Relaxed structures: AsP3O4F4

In AsP3O4F4, every P atom was replaced by Sb or Bi. Each began in the structure of AsP3O4F4, and the atoms and the lattice relaxed within its symmetry.

AsP3O4F4 (P1), relaxed in r2SCAN+D3(BJ):
12
Lattice="2.5379 -4.6041 -0.0591 4.5217 -0.1606 4.5156 -4.783 0.2229 4.5673" pbc="T T T"
O 2.709 -4.096 1.468
F 2.733 -1.022 2.238
As -0.235 -1.104 2.275
O 0.013 -0.513 3.927
F 5.466 -3.586 4.413
F 0.796 -3.497 4.362
P 2.383 -3.644 4.534
P -2.249 -3.387 4.528
O 2.438 -4.104 6.085
F 2.561 -0.992 6.71
P -0.447 -0.946 6.878
O -0.208 -0.444 8.393

AsP3O4F4 (P1), relaxed in r2SCAN+D3(BJ)-ATM:
12
Lattice="2.5454 -4.624 -0.0587 4.5363 -0.161 4.5218 -4.7938 0.2252 4.5691" pbc="T T T"
O 2.715 -4.116 1.467
F 2.745 -1.025 2.243
As -0.235 -1.103 2.277
O 0.011 -0.511 3.929
F 5.488 -3.603 4.42
F 0.804 -3.513 4.369
P 2.391 -3.662 4.538
P -2.254 -3.404 4.53
O 2.447 -4.124 6.09
F 2.575 -0.996 6.718
P -0.446 -0.945 6.884
O -0.207 -0.442 8.399

AsP3O4F4 (P1), relaxed in HSE06+D3(BJ) (doubtful: it relaxed to a cell whose proportions differ from the given one's by over 8%):
12
Lattice="2.6075 -4.7285 -0.0204 4.8476 -0.0947 4.7604 -4.5446 0.3985 4.2405" pbc="T T T"
O 2.92 -4.264 1.418
As -0.164 -1.101 2.237
F 2.857 -1.009 2.466
O 0.086 -0.46 3.866
P -1.852 -3.395 4.161
P 2.822 -3.692 4.442
F 1.287 -3.279 4.363
F 6.022 -3.421 4.75
O 2.897 -4.102 6.005
P -0.096 -0.786 6.784
F 2.975 -0.858 6.9
O 0.136 -0.249 8.289

Sb3AsO4F4 (P1), relaxed in rVV10 (doubtful: two programs disagree under rVV10):
12
Lattice="2.1739 -4.9013 0.0439 4.5235 0.0889 4.5487 -4.6682 -0.1489 4.4706" pbc="T T T"
O 2.332 -4.253 1.923
As 0.116 -1.122 2.269
O 0.053 -0.685 4.034
F 4.33 -3.619 4.313
Sb -2.326 -3.778 4.424
F -0.253 -3.765 4.397
Sb 2.271 -3.577 4.468
O 2.315 -4.245 6.382
F -1.896 -1.489 6.459
F 2.773 -1.241 6.608
Sb 0.116 -1.333 6.672
O -0.029 -0.761 8.591

Sb3AsO4F4 (P1), relaxed in r2SCAN+D3(BJ)-ATM:
12
Lattice="2.2421 -4.7951 0.0286 4.6247 0.0828 4.5271 -4.8011 -0.1257 4.4775" pbc="T T T"
O 2.442 -4.178 1.894
As 0.104 -1.099 2.304
O -0.021 -0.648 4.013
F 4.298 -3.564 4.268
F -0.406 -3.692 4.395
Sb -2.381 -3.678 4.465
Sb 2.337 -3.493 4.471
O 2.421 -4.154 6.329
F -1.819 -1.429 6.415
F 2.951 -1.172 6.562
Sb 0.117 -1.292 6.691
O -0.102 -0.712 8.551

Sb3AsO4F4 (P1), relaxed in HSE06+D3(BJ):
12
Lattice="2.1564 -4.8103 0.0349 4.545 0.1226 4.5033 -4.7194 -0.1798 4.455" pbc="T T T"
O 2.324 -4.193 1.882
As 0.107 -1.095 2.275
O 0.009 -0.652 3.982
F 4.206 -3.56 4.275
Sb -2.395 -3.75 4.439
F -0.417 -3.741 4.398
Sb 2.239 -3.522 4.447
O 2.309 -4.181 6.298
F -1.818 -1.453 6.398
F 2.877 -1.155 6.546
Sb 0.115 -1.295 6.645
O -0.077 -0.722 8.501

Bi3AsO4F4 (P1), relaxed in rVV10 (doubtful: two programs disagree under rVV10):
12
Lattice="2.3861 -5.2216 0.0819 4.6147 -0.1221 4.5183 -4.6472 0.0531 4.3293" pbc="T T T"
O 2.393 -4.584 2.041
F 2.745 -1.791 1.99
As 0.132 -1.119 2.248
F 4.776 -3.793 3.899
O 0.175 -0.738 4.04
Bi -2.159 -3.815 4.176
O 4.609 -0.887 4.204
Bi 2.506 -3.759 4.323
F 0.163 -3.802 4.396
O 2.683 -4.513 6.397
Bi 0.26 -1.445 6.49
F 2.818 -1.608 6.728

Bi3AsO4F4 (P1), relaxed in r2SCAN+D3(BJ)-ATM:
12
Lattice="2.2904 -5.046 0.0745 4.5866 -0.0401 4.4835 -4.6218 -0.0166 4.2979" pbc="T T T"
O 2.39 -4.427 2.004
As 0.123 -1.102 2.254
F 4.601 -3.726 4.003
O 0.108 -0.71 4
Bi -2.232 -3.742 4.168
F 0.025 -3.755 4.276
Bi 2.39 -3.613 4.276
O 2.511 -4.334 6.323
F -1.82 -1.674 6.287
Bi 0.263 -1.385 6.445
F 2.87 -1.376 6.624
O 0 -0.802 8.446

Bi3AsO4F4 (P1), relaxed in HSE06+D3(BJ):
12
Lattice="2.2453 -5.0396 0.0833 4.5598 -0.0192 4.4654 -4.5897 -0.0514 4.275" pbc="T T T"
O 2.331 -4.424 1.998
As 0.128 -1.102 2.227
F 4.546 -3.716 4.016
O 0.127 -0.716 3.968
Bi -2.248 -3.775 4.16
F -0.005 -3.772 4.267
Bi 2.343 -3.633 4.265
O 2.454 -4.345 6.299
F -1.812 -1.676 6.266
Bi 0.259 -1.382 6.416
F 2.861 -1.372 6.596
O 0.022 -0.806 8.406
